Relaxed structures: Mn2Pt6Ni

Films of Mn2Pt6Ni were cut with (001) or (010) faces. Each has the bulk's composition, and bare surfaces. Indices refer to the conventional cell of the ordered crystal (Fmmm). On the tetragonal axes of the simpler crystal in which Mn and Ni aren't told apart, (001) is of the type {110} and (010) is of the type {001}. The in-plane lattice was held at the bulk's, and all atoms relaxed.

The (001) surface of Mn2Pt6Ni (Fmmm), 11.6 Å film, spin-polarized, not the ground state, relaxed in PBEsol:
18
Lattice="5.9569 -0.0006 0 -1.2518 3.6539 0 0 0 22.6666" pbc="T T F"
Mn 0 0 6.525
Pt 3.613 1.238 6.573
Pt 1.092 2.416 6.573
Ni -0.626 1.827 8.437
Pt 1.693 0.58 8.46
Pt 3.012 3.073 8.46
Mn 0 0 10.285
Pt 3.665 1.256 10.385
Pt 1.04 2.398 10.385
Pt 1.666 0.571 12.282
Pt 3.039 3.083 12.282
Mn -0.626 1.827 12.382
Ni 0 0 14.23
Pt 3.638 1.246 14.206
Pt 1.067 2.407 14.206
Pt 1.718 0.589 16.093
Mn -0.626 1.827 16.142
Pt 2.987 3.065 16.093

The (010) surface of Mn2Pt6Ni (Fmmm), 11.3 Å film, spin-polarized, not the ground state, relaxed in PBEsol:
18
Lattice="6.1035 0 0 -1.2221 3.6639 0 0 0 22.2567" pbc="T T F"
Pt 0 0 6.549
Pt 3.665 1.223 6.593
Pt 1.216 2.441 6.593
Mn 1.744 0.582 8.289
Ni -0.611 1.832 8.324
Mn 3.138 3.082 8.289
Pt 0 0 10.127
Pt 3.65 1.218 10.077
Pt 1.231 2.446 10.077
Pt -0.611 1.832 12.13
Pt 1.842 0.614 12.18
Pt 3.039 3.05 12.18
Ni 0 0 13.933
Mn 3.749 1.25 13.968
Mn 1.133 2.414 13.968
Pt 1.827 0.609 15.664
Pt -0.611 1.832 15.708
Pt 3.054 3.054 15.664

The (010) surface of Mn2Pt6Ni (Fmmm), 11.3 Å film, spin-polarized, not the ground state, relaxed in r2SCAN:
18
Lattice="6.1612 0.0065 0 -1.2297 3.6869 0 0 0 22.2567" pbc="T T F"
Pt 0 0 6.447
Pt 3.705 1.236 6.467
Pt 1.226 2.458 6.467
Mn 1.781 0.594 8.235
Mn 3.15 3.099 8.235
Ni -0.615 1.843 8.258
Pt 0 0 10.105
Pt 3.697 1.233 10.083
Pt 1.234 2.46 10.083
Pt 1.849 0.617 12.173
Pt -0.615 1.843 12.152
Pt 3.082 3.077 12.173
Ni 0 0 13.999
Mn 3.765 1.256 14.022
Mn 1.166 2.438 14.022
Pt 1.841 0.614 15.789
Pt -0.615 1.843 15.81
Pt 3.09 3.079 15.789
